Relaxed structures: Zn5S2Se2Te

A uniaxial stress strained Zn5S2Se2Te along [001]. Positive strain is tensile. Indices refer to the conventional cell of the ordered crystal (I-4m2). The atoms and the rest of the lattice relaxed, so that the only stress is the imposed one.

Zn5S2Se2Te (I-4m2), relaxed in PBEsol (VASP):
{"group": "I-4m2", "cell": {"a": 3.984, "c": 27.861}, "sites": [["S", "4f", 0, 0.5, 0.545], ["Se", "4f", 0, 0.5, 0.1408], ["Te", "2d", 0, 0.5, 0.75], ["Zn", "2a", 0, 0, 0], ["Zn", "4e", 0, 0, 0.1914], ["Zn", "4e", 0, 0, 0.4099]]}

Zn5S2Se2Te (I-4m2), relaxed in LDA (CP2K):
{"group": "I-4m2", "cell": {"a": 3.95, "c": 27.614}, "sites": [["S", "4f", 0, 0.5, 0.545], ["Se", "4f", 0, 0.5, 0.1406], ["Te", "2d", 0, 0.5, 0.75], ["Zn", "2a", 0, 0, 0], ["Zn", "4e", 0, 0, 0.1912], ["Zn", "4e", 0, 0, 0.4101]]}

Zn5S2Se2Te (I-4m2), +1% uniaxial strain along [001], relaxed in PBEsol (VASP):
{"group": "I-4m2", "cell": {"a": 3.969, "c": 28.139}, "sites": [["S", "4f", 0, 0.5, 0.5451], ["Se", "4f", 0, 0.5, 0.1409], ["Te", "2d", 0, 0.5, 0.75], ["Zn", "2a", 0, 0, 0], ["Zn", "4e", 0, 0, 0.1915], ["Zn", "4e", 0, 0, 0.4098]]}

Zn5S2Se2Te (I-4m2), +1% uniaxial strain along [001], relaxed in LDA (CP2K):
{"group": "I-4m2", "cell": {"a": 3.935, "c": 27.89}, "sites": [["S", "4f", 0, 0.5, 0.545], ["Se", "4f", 0, 0.5, 0.1407], ["Te", "2d", 0, 0.5, 0.75], ["Zn", "2a", 0, 0, 0], ["Zn", "4e", 0, 0, 0.1913], ["Zn", "4e", 0, 0, 0.4099]]}

Zn5S2Se2Te (I-4m2), +2% uniaxial strain along [001], relaxed in PBEsol (VASP):
{"group": "I-4m2", "cell": {"a": 3.955, "c": 28.417}, "sites": [["S", "4f", 0, 0.5, 0.5452], ["Se", "4f", 0, 0.5, 0.1411], ["Te", "2d", 0, 0.5, 0.75], ["Zn", "2a", 0, 0, 0], ["Zn", "4e", 0, 0, 0.1916], ["Zn", "4e", 0, 0, 0.4096]]}

Zn5S2Se2Te (I-4m2), +2% uniaxial strain along [001], relaxed in LDA (CP2K):
{"group": "I-4m2", "cell": {"a": 3.921, "c": 28.167}, "sites": [["S", "4f", 0, 0.5, 0.5451], ["Se", "4f", 0, 0.5, 0.1409], ["Te", "2d", 0, 0.5, 0.75], ["Zn", "2a", 0, 0, 0], ["Zn", "4e", 0, 0, 0.1914], ["Zn", "4e", 0, 0, 0.4098]]}

Zn5S2Se2Te (I-4m2), +3% uniaxial strain along [001], relaxed in PBEsol (VASP):
{"group": "I-4m2", "cell": {"a": 3.942, "c": 28.696}, "sites": [["S", "4f", 0, 0.5, 0.5453], ["Se", "4f", 0, 0.5, 0.1412], ["Te", "2d", 0, 0.5, 0.75], ["Zn", "2a", 0, 0, 0], ["Zn", "4e", 0, 0, 0.1917], ["Zn", "4e", 0, 0, 0.4095]]}

Zn5S2Se2Te (I-4m2), +3% uniaxial strain along [001], relaxed in LDA (CP2K):
{"group": "I-4m2", "cell": {"a": 3.908, "c": 28.443}, "sites": [["S", "4f", 0, 0.5, 0.5452], ["Se", "4f", 0, 0.5, 0.141], ["Te", "2d", 0, 0.5, 0.75], ["Zn", "2a", 0, 0, 0], ["Zn", "4e", 0, 0, 0.1915], ["Zn", "4e", 0, 0, 0.4097]]}

Zn5S2Se2Te (I-4m2), +3% uniaxial strain along [001], other dimensions held, relaxed in PBEsol (VASP):
{"group": "I-4m2", "cell": {"a": 3.984, "c": 28.696}, "sites": [["S", "4f", 0, 0.5, 0.5452], ["Se", "4f", 0, 0.5, 0.1411], ["Te", "2d", 0, 0.5, 0.75], ["Zn", "2a", 0, 0, 0], ["Zn", "4e", 0, 0, 0.1917], ["Zn", "4e", 0, 0, 0.4095]]}

Zn5S2Se2Te (I-4m2), +3% uniaxial strain along [001], other dimensions held, relaxed in LDA (CP2K):
{"group": "I-4m2", "cell": {"a": 3.95, "c": 28.443}, "sites": [["S", "4f", 0, 0.5, 0.5451], ["Se", "4f", 0, 0.5, 0.1409], ["Te", "2d", 0, 0.5, 0.75], ["Zn", "2a", 0, 0, 0], ["Zn", "4e", 0, 0, 0.1915], ["Zn", "4e", 0, 0, 0.4097]]}
